Relaxed structures: TaNb2VO10

Biaxial strain was applied to TaNb2VO10 in the (100) plane. Positive strain is tensile. Indices refer to the conventional cell of the ordered crystal (Amm2). The atoms and the rest of the lattice relaxed, so that the only stress is the imposed one.

TaNb2VO10 (Amm2), -1% biaxial strain in the (100) plane, relaxed in PBEsol (VASP):
{"group": "Amm2", "cell": {"a": 7.015, "b": 6.957, "c": 9.163}, "sites": [["Nb", "2b", 0.5, 0, 0.2959], ["Nb", "2b", 0.5, 0, 0.7091], ["O", "2a", 0, 0, 0.9862], ["O", "2b", 0.5, 0, 0.5054], ["O", "4c", 0.2118, 0, 0.701], ["O", "4c", 0.2845, 0, 0.182], ["O", "4d", 0, 0.2249, 0.3026], ["O", "4e", 0.5, 0.2189, 0.8205], ["Ta", "2a", 0, 0, 0.1954], ["V", "2a", 0, 0, 0.7958]]}

TaNb2VO10 (Amm2), +1% biaxial strain in the (100) plane, relaxed in PBEsol (VASP):
{"group": "Amm2", "cell": {"a": 7.005, "b": 7.097, "c": 9.348}, "sites": [["Nb", "2b", 0.5, 0, 0.2995], ["Nb", "2b", 0.5, 0, 0.7076], ["O", "2a", 0, 0, 0.9873], ["O", "2b", 0.5, 0, 0.5061], ["O", "4c", 0.2118, 0, 0.7066], ["O", "4c", 0.2848, 0, 0.1871], ["O", "4d", 0, 0.2253, 0.2967], ["O", "4e", 0.5, 0.2203, 0.8122], ["Ta", "2a", 0, 0, 0.1949], ["V", "2a", 0, 0, 0.7994]]}

TaNb2VO10 (Amm2), +2% biaxial strain in the (100) plane, relaxed in PBEsol (VASP):
{"group": "Amm2", "cell": {"a": 7.001, "b": 7.168, "c": 9.441}, "sites": [["Nb", "2b", 0.5, 0, 0.3008], ["Nb", "2b", 0.5, 0, 0.7067], ["O", "2a", 0, 0, 0.9878], ["O", "2b", 0.5, 0, 0.5064], ["O", "4c", 0.2118, 0, 0.7096], ["O", "4c", 0.285, 0, 0.1895], ["O", "4d", 0, 0.225, 0.2942], ["O", "4e", 0.5, 0.2211, 0.8078], ["Ta", "2a", 0, 0, 0.1948], ["V", "2a", 0, 0, 0.8013]]}

TaNb2VO10 (Amm2), +2% biaxial strain in the (100) plane, other dimensions held, relaxed in PBEsol (VASP):
{"group": "Amm2", "cell": {"a": 7.01, "b": 7.168, "c": 9.441}, "sites": [["Nb", "2b", 0.5, 0, 0.3008], ["Nb", "2b", 0.5, 0, 0.7067], ["O", "2a", 0, 0, 0.9877], ["O", "2b", 0.5, 0, 0.5064], ["O", "4c", 0.212, 0, 0.7099], ["O", "4c", 0.2848, 0, 0.1898], ["O", "4d", 0, 0.2251, 0.294], ["O", "4e", 0.5, 0.2211, 0.8077], ["Ta", "2a", 0, 0, 0.1947], ["V", "2a", 0, 0, 0.8011]]}
